Relaxed structures: Na3AsP2H18

Biaxial strain was applied to Na3AsP2H18 in the (10-10) plane. Positive strain is tensile. The atoms and the rest of the lattice relaxed, so that the only stress is the imposed one.

Na3AsP2H18 (P-3m1), relaxed in PBE (VASP):
{"group": "P-3m1", "cell": {"a": 6.496, "c": 6.088}, "sites": [["As", "1a", 0, 0, 0], ["H", "6i", 0.1152, 0.5576, 0.1877], ["H", "6i", 0.1182, 0.2364, 0.8442], ["H", "6i", 0.2241, 0.4481, 0.473], ["Na", "1b", 0, 0, 0.5], ["Na", "2d", "1/3", "2/3", 0.8277], ["P", "2d", "1/3", "2/3", 0.3302]]}

Na3AsP2H18 (P-3m1), -1.5% biaxial strain in the (10-10) plane, relaxed in PBE (VASP):
{"group": "C2/m", "cell": {"a": 11.433, "b": 6.402, "c": 5.998, "beta": 90.28}, "sites": [["As", "2a", 0, 0, 0], ["H", "4i", 0.0607, 0.5, 0.8164], ["H", "4i", 0.116, 0, 0.842], ["H", "4i", 0.2266, 0, 0.4761], ["H", "8j", 0.0588, 0.1799, 0.158], ["H", "8j", 0.1119, 0.3338, 0.5263], ["H", "8j", 0.2219, 0.3341, 0.8139], ["Na", "2c", 0, 0, 0.5], ["Na", "4i", 0.1683, 0.5, 0.1721], ["P", "4i", 0.1669, 0.5, 0.6703]]}

Na3AsP2H18 (P-3m1), -0.75% biaxial strain in the (10-10) plane, relaxed in PBE (VASP):
{"group": "C2/m", "cell": {"a": 11.334, "b": 6.451, "c": 6.043, "beta": 90.18}, "sites": [["As", "2a", 0, 0, 0], ["H", "4i", 0.0589, 0.5, 0.8141], ["H", "4i", 0.1171, 0, 0.8429], ["H", "4i", 0.2254, 0, 0.4746], ["H", "8j", 0.0591, 0.1785, 0.1568], ["H", "8j", 0.1118, 0.335, 0.5265], ["H", "8j", 0.2215, 0.3353, 0.813], ["Na", "2c", 0, 0, 0.5], ["Na", "4i", 0.1674, 0.5, 0.172], ["P", "4i", 0.1666, 0.5, 0.6699]]}

Na3AsP2H18 (P-3m1), +0.75% biaxial strain in the (10-10) plane, relaxed in PBE (VASP):
{"group": "C2/m", "cell": {"a": 11.179, "b": 6.548, "c": 6.135, "beta": 90.22}, "sites": [["As", "2a", 0, 0, 0], ["H", "4i", 0.0565, 0.5, 0.1893], ["H", "4i", 0.1192, 0, 0.1548], ["H", "4i", 0.2227, 0, 0.5284], ["H", "8j", 0.0591, 0.176, 0.8454], ["H", "8j", 0.1124, 0.3373, 0.4723], ["H", "8j", 0.221, 0.3376, 0.1886], ["Na", "2c", 0, 0, 0.5], ["Na", "4i", 0.166, 0.5, 0.8273], ["P", "4i", 0.1668, 0.5, 0.3303]]}

Na3AsP2H18 (P-3m1), +1.5% biaxial strain in the (10-10) plane, relaxed in PBE (VASP):
{"group": "C2/m", "cell": {"a": 11.118, "b": 6.597, "c": 6.18, "beta": 90.48}, "sites": [["As", "2a", 0, 0, 0], ["H", "4i", 0.0554, 0.5, 0.1909], ["H", "4i", 0.1203, 0, 0.1535], ["H", "4i", 0.2215, 0, 0.5297], ["H", "8j", 0.0588, 0.1749, 0.8464], ["H", "8j", 0.1128, 0.3385, 0.4717], ["H", "8j", 0.2207, 0.3387, 0.1896], ["Na", "2c", 0, 0, 0.5], ["Na", "4i", 0.1653, 0.5, 0.827], ["P", "4i", 0.1669, 0.5, 0.3304]]}

Na3AsP2H18 (P-3m1), +1.5% biaxial strain in the (10-10) plane, other dimensions held, relaxed in PBE (VASP):
{"group": "C2/m", "cell": {"a": 11.257, "b": 6.597, "c": 6.18, "beta": 90.0}, "sites": [["As", "2a", 0, 0, 0], ["H", "4i", 0.0571, 0.5, 0.8088], ["H", "4i", 0.1186, 0, 0.847], ["H", "4i", 0.2235, 0, 0.4702], ["H", "8j", 0.0587, 0.1749, 0.1538], ["H", "8j", 0.1127, 0.3385, 0.5281], ["H", "8j", 0.2206, 0.3387, 0.8104], ["Na", "2c", 0, 0, 0.5], ["Na", "4i", 0.166, 0.5, 0.1728], ["P", "4i", 0.1668, 0.5, 0.6695]]}
